Crystal record: KMnFeF6 (C2/c)

The starting structure is that of CsMnFeF6 (Imma), with Cs replaced by K.

VASP relaxed the atoms and the lattice in PBE+U, with PBE PAW potentials (F, K_sv, Mn_pv, Fe_pv), a 520 eV cutoff, Gaussian smearing of 0.05 eV, U = 3.9 eV on Mn d, U = 5.3 eV on Fe d and 4×4×4 k-points along the computed cell's own vectors. r2SCAN was run once at that geometry, with no U, from the same starting spins. The spins are collinear and spin–orbit coupling is left out, so no moment has an orbital part. An atom's moment is the part within a sphere round it, so the atoms' moments needn't add up to the cell's. In a test, such moments on V to Ni lay typically 0.2 to 0.4 μB from measured ordered moments. In a test, a search of spin orders like the one below ended with antiparallel spins for three in four known antiferromagnets, and with parallel ones for seven in eight ferromagnets.

Computing times, on virtual CPUs of a shared Intel Xeon server
Method | k-points | Work | Runs | Total CPU time
PBE+U (VASP) | 4×4×4 | 1 cell of 18 atoms, relaxed | 6 | 4.2 h
r2SCAN (VASP) | 4×4×4 | 1 cell of 18 atoms, fixed geometry | 1 | 3.7 h
A total includes any relaxation, mostly from another method's geometry, and further runs for band edges, spin states, other properties or references, whose cells and meshes can differ.

A machine-learned potential finds that the relaxed structure, once disturbed, distorts and gains about 16 meV per atom or more. The relaxed crystal lies within 0.1 Å of the higher symmetry Imma. In a test of crystals so near a higher symmetry, about one in twenty had stopped over 1 meV per atom short of its minimum. The PBE+U formation energy is against the pure elements, each relaxed by the same method but with no U on Mn or Fe. It includes the fitted corrections of Wang et al. (2021) that the Materials Project uses: −0.462 eV for each F, −1.668 eV for each Mn and −2.256 eV for each Fe. In a test on known compounds, such values lay typically 0.05 eV per atom from measured enthalpies, and over 0.18 in one case of ten. It doesn't show whether the crystal is stable against other compounds.

Net spin moment of the 18-atom cell: PBE+U gives 0.00 μB, r2SCAN gives 0.00 μB
Formation energy: PBE+U gives −2.877 eV/atom
Volume: PBE+U gives 16.80 Å³ per atom

In PBE+U the state given has antiparallel spins that cancel, and a gap at the computed k-points. Its spins started with sizes of 5 μB on Mn and 5 μB on Fe. The crystal was first relaxed from a start with parallel spins, and two other patterns of signs were then tried at that geometry. The lower lay 46 meV per atom of Fe or Mn below the first state, so it was relaxed in its turn and is the one given. The first had parallel spins, with a net moment of 20.00 μB for this cell. An order that wasn't tried may lie lower. The relaxation kept the symmetry of the atoms and their starting spins. Any distortions of under 0.02 Å were then averaged out. The crystal started in the space group Imma and ended in C2/c. That change may belong to this one state at 0 K, and need not be seen in a sample.

The crystal is monoclinic (C2/c). Its 18-atom cell in fractional coordinates:
a, b, c = 7.536, 7.536, 7.558 Å; α, β, γ = 121.08°, 119.56°, 89.28°
F 0.7979 0.0479 0.75
F 0.41 0.66 0.75
F 0.8423 0.6876 0.7715
F 0.4161 0.0708 0.7285
F 0.8349 0.0599 0.1443
F 0.4155 0.6905 0.3557
F 0.2021 0.9521 0.25
F 0.59 0.34 0.25
F 0.1577 0.3124 0.2285
F 0.5839 0.9292 0.2715
F 0.1651 0.9401 0.8557
F 0.5845 0.3095 0.6443
K 0.844 0.594 0.25
K 0.156 0.406 0.75
Mn 0.5 0 0
Mn 0.5 0.5 0.5
Fe 0.5 0 0.5
Fe 0 0 0

Spin moments in μB, in the same order of atoms:
PBE+U: 0.00 0.00 −0.10 0.10 −0.06 0.06 0.00 0.00 −0.10 0.10 −0.06 0.06 0.00 0.00 4.66 −4.66 4.41 −4.41
r2SCAN: 0.00 0.00 −0.12 0.12 −0.08 0.08 0.00 0.00 −0.12 0.12 −0.08 0.08 0.00 0.00 4.57 −4.57 4.24 −4.24